Co3Ni7 (Amm2)

The starting structure is a calculated one from the Alexandria database (agm005535671).

How was it computed?
The geometry is from PBEsol (VASP, 450 eV cutoff) under symmetry constraints. Single-point runs followed with r2SCAN (VASP) and rMS-RPBEl (VASP). Values from the machine-learned potential PET-OMat-S follow a separate relaxation.

Computing times, on virtual CPUs of a shared AMD EPYC server
Method | k-points | One run
PBEsol (VASP) | 10×9×9 | 3.4 min on 16 CPUs
r2SCAN (VASP) | 10×9×9 | 12 min on 16 CPUs
rMS-RPBEl (VASP) | 10×9×9 | 11 min on 16 CPUs
PET-OMat-S | n/a | under 1 s on 1 CPU
One run is the wall time to compute the 10-atom cell from scratch, at fixed geometry with those k-points, plus any analysis of its bands, orbitals and charges, which differs between methods.

rMS-RPBEl is a regularised meta-GGA “made simple”, meant for molecules on metals. The density of states is a broadened average over interpolated bands, and can be 20% or more from the value at the Fermi level itself. The spins were started parallel, and another order may lie lower.

Where are the atoms?
The crystal is orthorhombic (Amm2). Its primitive cell in fractional coordinates:
a, b, c = 3.473, 3.474, 8.771 Å; α, β, γ = 101.42°, 90°, 90°
Co 0 0 0
Co 0 0.401 0.802
Co 0.5 0.0983 0.1966
Ni 0 0.199 0.398
Ni 0 0.5998 0.1996
Ni 0 0.7996 0.5992
Ni 0.5 0.3012 0.6024
Ni 0.5 0.4996 0.9992
Ni 0.5 0.6993 0.3986
Ni 0.5 0.8999 0.7999

What is known of its stability?
At 0 K, PET-OMat-S finds no imaginary vibration in a supercell of 40 atoms.

What does the calculation predict?
Formation energy (eV/atom): PBEsol gives 0.001, PET-OMat-S gives −0.001
Spin moment per atom (μB): PBEsol gives 0.94, r2SCAN gives 1.04, rMS-RPBEl gives 1.01
Volume per atom (Å³): PBEsol gives 10.37, PET-OMat-S gives 10.78
Bulk modulus (GPa): PET-OMat-S gives 189
Density of states at E_F (states/eV per atom): PBEsol gives 1.28, r2SCAN gives 0.93, rMS-RPBEl gives 0.89

It has no band gap in PBEsol, and the states at the Fermi level are mainly Ni d and Co d. The force field EAM disagrees on the volume per atom, giving 11.62 Å³.